Relaxed structures: Zn3GeO4

Hydrostatic pressure was applied to Zn3GeO4. The atoms and the lattice relaxed at each pressure.

Zn3GeO4 (Cm), unstable to distortion according to a learned potential, relaxed in PBEsol (VASP) (doubtful):
{"group": "Cm", "cell": {"a": 5.559, "b": 5.421, "c": 6.926, "beta": 102.67}, "sites": [["Ge", "2a", 0.4003, 0, 0.3354], ["O", "4b", 0.1746, 0.2381, 0.2125], ["O", "4b", 0.3467, 0.2611, 0.8029], ["Zn", "2a", 0.0669, 0.5, 0.694], ["Zn", "2a", 0.1249, 0, 0.8394], ["Zn", "2a", 0.3652, 0.5, 0.1003]]}

Zn3GeO4 (Cm), at 2 GPa, relaxed in PBEsol (VASP) (doubtful):
{"group": "Cm", "cell": {"a": 5.528, "b": 5.394, "c": 6.834, "beta": 102.45}, "sites": [["Ge", "2a", 0.4018, 0, 0.335], ["O", "4b", 0.1707, 0.2391, 0.2137], ["O", "4b", 0.3489, 0.2617, 0.8036], ["Zn", "2a", 0.0688, 0.5, 0.692], ["Zn", "2a", 0.1276, 0, 0.8401], ["Zn", "2a", 0.3625, 0.5, 0.0983]]}

Zn3GeO4 (Cm), at 4 GPa, relaxed in PBEsol (VASP) (doubtful):
{"group": "Cm", "cell": {"a": 5.5, "b": 5.37, "c": 6.756, "beta": 102.27}, "sites": [["Ge", "2a", 0.4035, 0, 0.3346], ["O", "4b", 0.1672, 0.24, 0.2147], ["O", "4b", 0.3508, 0.262, 0.8041], ["Zn", "2a", 0.0703, 0.5, 0.6905], ["Zn", "2a", 0.1299, 0, 0.8407], ["Zn", "2a", 0.3602, 0.5, 0.0967]]}

Zn3GeO4 (Cm), at 6 GPa, relaxed in PBEsol (VASP) (doubtful):
{"group": "Cm", "cell": {"a": 5.482, "b": 5.355, "c": 6.664, "beta": 101.84}, "sites": [["Ge", "2a", 0.4018, 0, 0.3348], ["O", "4b", 0.1637, 0.2403, 0.2157], ["O", "4b", 0.3533, 0.2626, 0.8041], ["Zn", "2a", 0.0736, 0.5, 0.6898], ["Zn", "2a", 0.1325, 0, 0.84], ["Zn", "2a", 0.3582, 0.5, 0.0959]]}

Zn3GeO4 (Cm), at 8 GPa, relaxed in PBEsol (VASP) (doubtful):
{"group": "Cm", "cell": {"a": 5.462, "b": 5.338, "c": 6.589, "beta": 101.54}, "sites": [["Ge", "2a", 0.4012, 0, 0.3348], ["O", "4b", 0.1608, 0.2407, 0.2165], ["O", "4b", 0.3551, 0.2629, 0.8041], ["Zn", "2a", 0.076, 0.5, 0.6889], ["Zn", "2a", 0.1343, 0, 0.8397], ["Zn", "2a", 0.3567, 0.5, 0.0954]]}
